Relaxed structures: CsMn2P2

Films of CsMn2P2 with (101) faces were cut to different thicknesses. Each has the bulk's composition, and bare surfaces. The in-plane lattice was held at the bulk's, and all atoms relaxed.

The (101) surface of CsMn2P2 (I4/mmm), 3.6 Å film, spin-polarized, relaxed in PBEsol (VASP):
5
Lattice="3.7533 0 0 -1.8767 7.4749 0 0 0 15.4414" pbc="T T F"
P 1.877 1.724 6.518
Mn 0 2.825 6.856
Cs 1.877 6.535 7.721
Mn 1.877 2.769 8.586
P 0 3.87 8.924

The (101) surface of CsMn2P2 (I4/mmm), 7.3 Å film, spin-polarized, relaxed in PBEsol (VASP):
10
Lattice="3.7533 0 0 -1.8767 7.4749 0 0 0 19.0772" pbc="T T F"
P 1.877 1.96 6.536
Mn 0 2.987 7.013
Cs 1.877 6.621 7.449
Mn 1.877 2.652 8.72
P 0 3.864 9.094
P 1.877 0.79 9.983
Mn 0 2.002 10.357
Cs 1.877 5.507 11.628
Mn 1.877 1.667 12.064
P 0 2.694 12.541

The (101) surface of CsMn2P2 (I4/mmm), 10.9 Å film, spin-polarized, relaxed in PBEsol (VASP):
15
Lattice="3.7533 0 0 -1.8767 7.4749 0 0 0 22.7131" pbc="T T F"
P 1.877 1.862 6.54
Mn 0 2.9 6.98
Cs 1.877 6.6 7.51
Mn 1.877 2.612 8.701
P 0 3.787 9.045
P 1.877 0.873 10.108
Mn 0 2.047 10.47
Cs 1.877 5.594 11.357
Mn 1.877 1.667 12.243
P 0 2.84 12.605
P 0 7.402 13.668
Mn 0 1.102 14.013
Cs 1.877 4.588 15.203
Mn 1.877 0.814 15.733
P 0 1.852 16.173
